Relaxed structures: Mn3AlC

In Mn3AlC, a fraction x of the Al atoms was replaced by Ga. Every composition used one cell of 10 atoms with 2 of these sites, and the atoms and the lattice relaxed.

Mn3AlC (Pm-3m), spin-polarized, relaxed in PBE (GPAW):
{"group": "Pm-3m", "cell": {"a": 3.807}, "sites": [["Al", "1a", 0, 0, 0], ["C", "1b", 0.5, 0.5, 0.5], ["Mn", "3c", 0, 0.5, 0.5]]}

Mn6AlGaC2 (Fm-3m), spin-polarized, relaxed in r2SCAN (VASP) (doubtful):
{"group": "Fm-3m", "cell": {"a": 7.942}, "sites": [["Al", "4b", 0, 0, 0.5], ["C", "8c", 0.25, 0.25, 0.25], ["Ga", "4a", 0, 0, 0], ["Mn", "24d", 0, 0.25, 0.25]]}

Mn3GaC (Pm-3m), spin-polarized, relaxed in PBE (GPAW):
{"group": "Pm-3m", "cell": {"a": 3.816}, "sites": [["C", "1b", 0.5, 0.5, 0.5], ["Ga", "1a", 0, 0, 0], ["Mn", "3c", 0, 0.5, 0.5]]}
